Ge2SbBiTe5 (P3m1)

Ge2SbBiTe5 was built from Ge2SbGaTe5 (P3m1; itself made from Ge2Sb2Te5 by substitution) by rearranging the Ge and Sb atoms into a pattern of space group P3m1, then replacing Ga by Bi.

How was it computed?
We optimised the atoms and lattice with plane-wave rVV10 in our DFT code, keeping the symmetry. We then ran the hybrid HSEsol (our DFT code) on the result.

Computing times, on virtual CPUs of a shared Intel Xeon (Granite Rapids) server
Method | k-points | One run
rVV10 (our DFT code) | 9×9×1 | 4.4 min on 2 CPUs
HSEsol (our DFT code) | 5×5×1 | 4.5 min on 6 CPUs
One run is the wall time to compute the 18-atom cell from scratch, at fixed geometry with those k-points, plus any analysis of its bands, orbitals and charges, which differs between methods.

The HSEsol k-mesh misses a band edge, which was reached by a step of 0.14 eV along the rVV10 bands. Spin-orbit coupling is left out of the properties listed below, though the crystal holds Bi and Te. The geometry comes from the rVV10 functional, which tends to make lattice constants too large, by up to about 3%.

What does the calculation predict?
Band gap (eV): HSEsol gives 0.08
Formation energy (eV/atom): rVV10 gives −0.135
Volume per atom (Å³): rVV10 gives 32.44

Local-orbital optB88-vdW in the program CP2K has no result, as its relaxation didn't settle in 14 steps.

Where are the atoms?
Trigonal, P3m1 (No. 156), with a = 4.361 Å, c = 35.462 Å
Bi 1a (0, 0, 0.1634), 1a (0, 0, 0.6660)
Ge 1b (1/3, 2/3, 0.4363), 1c (2/3, 1/3, 0.0541), 1a (0, 0, 0.3320), 1a (0, 0, 0.8349)
Sb 1b (1/3, 2/3, 0.9473), 1c (2/3, 1/3, 0.5483)
Te 1a (0, 0, 0.0033), 1a (0, 0, 0.4989), 1c (2/3, 1/3, 0.3961), 1c (2/3, 1/3, 0.8977), 1b (1/3, 2/3, 0.1006), 1b (1/3, 2/3, 0.6040), 1b (1/3, 2/3, 0.2923), 1b (1/3, 2/3, 0.7949), 1c (2/3, 1/3, 0.2135), 1c (2/3, 1/3, 0.7164)